Crystal record: Ta2WMo (Cmmm)

Ta2WMo was built from Nb2WMo (Cmmm; itself made from NbMo by substitution) by replacing Nb by Ta.

VASP relaxed the cell in PBE, with PBE PAW potentials (Mo_sv, Ta_pv, W_sv), a 450 eV cutoff, Gaussian smearing of 0.1 eV. A copy was also relaxed with the machine-learned potential PET-OMat-S.

Computing times, on virtual CPUs of a shared server
Method | k-points | One run
PBE (VASP) | 13×13×4 | not given
r2SCAN (GPAW) | 13×13×4 | 3 min on 2 CPUs
PET-OMat-S | n/a | under 1 s on 1 CPU
One run is the wall time to compute the 4-atom cell from scratch, at fixed geometry with those k-points, plus any analysis of its bands, orbitals and charges, which differs between methods.

The plasma energy is the unscreened one, from the bands' slopes on the Fermi surface, which was sampled on a fine grid of its own, and not on the k-mesh. It is not the plasmon's energy, which is shifted by transitions between bands. Among metals that have been measured, Drude fits to optical data mostly come within 10% of such values for simple and noble metals. They are up to about 40% lower for transition metals and their compounds, and lower still for strongly correlated ones. The mean over directions is a root mean square. Spin-orbit coupling can matter with Ta and W: in tests on metals with 5d elements, it lowered the plasma energy by 5% typically and 17% at most. The product ρλ of resistivity and mean free path follows from the Fermi surface alone, which was sampled on a fine grid of its own, and not on the k-mesh. It assumes one mean free path λ for all electrons, and gives neither ρ nor λ by itself. The smaller it is, the less resistivity a thin film's or wire's surfaces add. As a guide to real films it is rough: among metals that have been measured, fits to resistivity against thickness match it for some, and are larger for most, at times tenfold. The mean over directions is a harmonic one. Spin-orbit coupling can matter with Ta and W: in tests on W and Pt, it raised ρλ by 10 to 25%.

Method | Formation energy (eV/atom) | Volume per atom (Å³) | Drude plasma energy (mean over directions), in eV | Resistivity times mean free path, ρλ (mean over directions), in 10⁻¹⁶ Ω m²
PBE | −0.077 | 16.97 | 7.27 | 6.79
PET-OMat-S | −0.077 | 16.99 | n/a | n/a

It has no band gap in PBE, and the states at the Fermi level are mainly Ta d and Mo d.

At 0 K, PBE finds no imaginary vibration at the zone centre.

The crystal is orthorhombic (Cmmm). Its primitive cell in extended XYZ format, in Å:
4
Lattice="1.6187 -2.3184 0 1.6187 2.3184 0 0 0 9.044" pbc="T T T"
Ta 1.619 0 2.247
Ta 1.619 0 6.797
Mo 0 0 0
W 0 0 4.522